K2Mn3HfF12 (R-3m)

The starting structure is that of Cs2Cu3ZrF12 (R-3m), with Cu replaced by Mn, Zr replaced by Hf, and Cs replaced by K.

Method
VASP relaxed the atoms and the lattice in PBE+U, with PBE PAW potentials (F, K_sv, Mn_pv, Hf_pv), a 520 eV cutoff, Gaussian smearing of 0.05 eV, U = 3.9 eV on Mn d and 4×4×4 k-points along the computed cell's own vectors. r2SCAN was run once at that geometry, with no U, from the same starting spins. The spins are collinear and spin–orbit coupling is left out, so no moment has an orbital part. An atom's moment is the part within a sphere round it, so the atoms' moments needn't add up to the cell's. In a test, such moments on V to Ni lay typically 0.2 to 0.4 μB from measured ordered moments. In a test, a search of spin orders like the one below ended with antiparallel spins for three in four known antiferromagnets, and with parallel ones for seven in eight ferromagnets.

Computing times, on virtual CPUs of a shared server
Method | k-points | Work | Runs | Total CPU time
PBE+U (VASP) | 4×4×4 | 1 cell of 18 atoms, relaxed | 5 | 3.6 h
r2SCAN (VASP) | 4×4×4 | 1 cell of 18 atoms, fixed geometry | 1 | 2 h
A total includes any relaxation, mostly from another method's geometry, and further runs for band edges, spin states, other properties or references, whose cells and meshes can differ.

A machine-learned potential finds that the relaxed structure, once disturbed, distorts and gains about 6 meV per atom or more. The PBE+U formation energy is against the pure elements, each relaxed by the same method but with no U on Mn. It includes the fitted corrections of Wang et al. (2021) that the Materials Project uses: −0.462 eV for each F and −1.668 eV for each Mn. In a test on known compounds, such values lay typically 0.05 eV per atom from measured enthalpies, and over 0.18 in one case of ten. It doesn't show whether the crystal is stable against other compounds.

Results
Property | Method and value
Net spin moment of the 18-atom cell | PBE+U gives 5.00 μB, r2SCAN gives 5.00 μB
Formation energy | PBE+U gives −3.312 eV/atom
Volume | PBE+U gives 18.63 Å³ per atom

In PBE+U the state given has antiparallel spins that don't cancel, and a gap at the computed k-points. Its spins started with sizes of 5 μB on Mn. The crystal was first relaxed from a start with parallel spins, and one other pattern of signs was then tried at that geometry. That lay 8 meV per atom of Mn below the first state, so it was relaxed in its turn and is the one given. The first had parallel spins, with a net moment of 15.00 μB for this cell. So small a difference leaves the true order open. The relaxation kept the symmetry of the atoms and their starting spins. Any distortions of under 0.02 Å were then averaged out.

Structure
The crystal is trigonal (R-3m). Its 18-atom cell in extended XYZ format, in Å:
18
Lattice="3.8062 2.1975 6.682 -3.8062 2.1975 6.682 0 -4.3951 6.682" pbc="T T T"
F 0 -1.635 11.182
F 1.416 0.818 11.182
F -1.416 0.818 11.182
F 1.416 -0.818 8.863
F 0 1.635 8.863
F -1.416 -0.818 8.863
F 1.581 0.913 6.191
F 0 -1.826 6.191
F -1.581 0.913 6.191
F 1.581 -0.913 13.855
F -1.581 -0.913 13.855
F 0 1.826 13.855
K 0 0 18.347
K 0 0 1.699
Mn -1.903 -1.099 6.682
Mn 1.903 -1.099 6.682
Mn 0 2.198 6.682
Hf 0 0 10.023

Spin moments in μB, in the same order of atoms:
PBE+U: −0.01 0.01 0.01 0.01 −0.01 0.01 0.00 0.04 0.00 0.00 0.00 0.04 0.00 0.00 4.67 4.67 −4.67 0.01
r2SCAN: −0.02 0.02 0.02 0.02 −0.02 0.02 0.00 0.06 0.00 0.00 0.00 0.06 0.00 0.00 4.62 4.62 −4.61 0.01